Ca2Zn2SiAs (P-6m2)

This crystal was modelled from Ca2Zn2SiGe (P-6m2) by replacing Ge by As.

How was it computed?
PBEsol: plane-wave DFT, gave the structure
HSE06: hybrid DFT, relaxed for itself

Computing times, on virtual CPUs of a shared AMD EPYC server
Method | k-points | One run
PBEsol | 11×11×5 | 39 s on 1 CPU
r2SCAN | 11×11×5 | 33 s on 1 CPU
HSE06 | 9×9×4 | 75 s on 4 CPUs
One run is the wall time to compute the 6-atom cell from scratch, at fixed geometry with those k-points, plus any analysis of its bands, orbitals and charges, which differs between methods.

The plasma energy is the unscreened one, from the bands' slopes on the Fermi surface, which was sampled on a fine grid of its own, and not on the k-mesh. It is not the plasmon's energy, which is shifted by transitions between bands. Among metals that have been measured, Drude fits to optical data mostly come within 10% of such values for simple and noble metals. They are up to about 40% lower for transition metals and their compounds, and lower still for strongly correlated ones. The mean over directions is a root mean square, and can be far from the value in any one direction: here the values in the basal plane and along c differ by a factor of up to 1.7. The product ρλ of resistivity and mean free path follows from the Fermi surface alone, which was sampled on a fine grid of its own, and not on the k-mesh. It assumes one mean free path λ for all electrons, and gives neither ρ nor λ by itself. The smaller it is, the less resistivity a thin film's or wire's surfaces add. As a guide to real films it is rough: among metals that have been measured, fits to resistivity against thickness match it for some, and are larger for most, at times tenfold. The mean over directions is a harmonic one, and can be far from the value in any one direction: here the values in the basal plane and along c differ by a factor of up to 2.2. HSE06 tends to make a metal's bands too wide and its moments too large, so a GGA is often nearer to measurement.

Where are the atoms?
data_Ca2Zn2SiAs
_symmetry_space_group_name_H-M 'P-6m2'
_symmetry_Int_Tables_number 187
_cell_length_a 4.148
_cell_length_b 4.148
_cell_length_c 8.358
_cell_angle_alpha 90
_cell_angle_beta 90
_cell_angle_gamma 120
loop_
_atom_site_label
_atom_site_fract_x
_atom_site_fract_y
_atom_site_fract_z
Si1 0.6667 0.3333 0
Ca1 0 0 0.2383
Zn1 0.3333 0.6667 0
Zn2 0.6667 0.3333 0.5
As1 0.3333 0.6667 0.5

What does the calculation predict?
Method | Formation energy (eV/atom) | Volume per atom (Å³) | Drude plasma energy (mean over directions), in eV | Resistivity times mean free path, ρλ (mean over directions), in 10⁻¹⁶ Ω m²
PBEsol | −0.563 | 20.76 | 3.50 | 18.4
HSE06 | −0.565 | 21.79 | n/a | n/a

It has no band gap in PBEsol, and the states at the Fermi level are mainly Ca d and Zn p. It has none in HSE06 either.

What is known of its stability?
At 0 K, PBEsol finds it unstable, with imaginary vibration at the zone centre (down to 45i cm⁻¹).